Computed properties of Sn2GeZnSe4 (Pm)

Sn2GeZnSe4 was derived from Sn3ZnO4 (Pm; itself made from SnO by substitution) by replacing 33.3% of the Sn by Ge in an ordered pattern, then replacing O by Se.

We optimised the atoms and lattice with plane-wave r2SCAN+rVV10 in our DFT code, keeping the symmetry. We then ran the hybrid HSE06 (our DFT code) and rev-vdW-DF2 (VASP) on the result. For comparison we relaxed it with rVV10 (our DFT code).

Computing times, on virtual CPUs of a shared AMD EPYC server
Method | k-points | One run
r2SCAN+rVV10 (our DFT code) | 5×7×2 | 81 s on 1 CPU
r2SCAN+rVV10 (VASP) | 5×7×2 | not given
rVV10 (our DFT code) | 5×7×2 | 50 s on 1 CPU
rev-vdW-DF2 (VASP) | 5×7×2 | not given
r2SCAN+rVV10 (VASP, second run) | 5×7×2 | not given
HSE06 (our DFT code) | 4×5×2 | 2.4 min on 2 CPUs
One run is the wall time to compute the 8-atom cell from scratch, at fixed geometry with those k-points, plus any analysis of its bands, orbitals and charges, which differs between methods. Semilocal runs correct the energies, forces and stresses of HSE06 (our DFT code) for a coarse k-mesh, and a single run's time leaves them out.

An atom moved by 0.8 Å as the cell relaxed, so its bonds may not be those that it was built with. The cell's proportions changed by 41% as it relaxed. The HSE06 k-mesh is coarse, which can put its gap about 0.05 eV off.

Monoclinic, Pm (No. 6), with a = 4.798 Å, b = 3.967 Å, c = 11.065 Å, β = 93.4°
Se 1a (0.331, 0, 0.5874), 1b (0.890, 1/2, 0.7764), 1a (0.943, 0, 0.0705), 1b (0.755, 1/2, 0.3645)
Zn 1b (0.629, 1/2, 0.5728)
Ge 1a (0.231, 0, 0.8074)
Sn 1b (0.593, 1/2, 0.9948), 1a (0.128, 0, 0.3263)

Zn has 4 Se at 2.42 to 2.51 Å; Ge has 3 Se at 2.51 to 2.58 Å.

At 0 K, rVV10 finds no imaginary vibration at the zone centre.

Property | Method and value
Band gap (eV) | r2SCAN+rVV10 gives 0.38, HSE06 gives 0.57, rVV10 gives 0.00, rev-vdW-DF2 gives 0.27
Formation energy (eV/atom) | r2SCAN+rVV10 gives −0.426, rVV10 gives −0.406
Volume per atom (Å³) | r2SCAN+rVV10 gives 26.28, rVV10 gives 27.42
Bulk modulus (GPa) | rVV10 gives 24
Harmonic-mean electron mass (m_e) | r2SCAN+rVV10 gives 0.408, HSE06 gives 0.351
Harmonic-mean hole mass (m_e) | HSE06 gives 0.45
Shear modulus (GPa) | rVV10 gives 12

In r2SCAN+rVV10 the gap is indirect.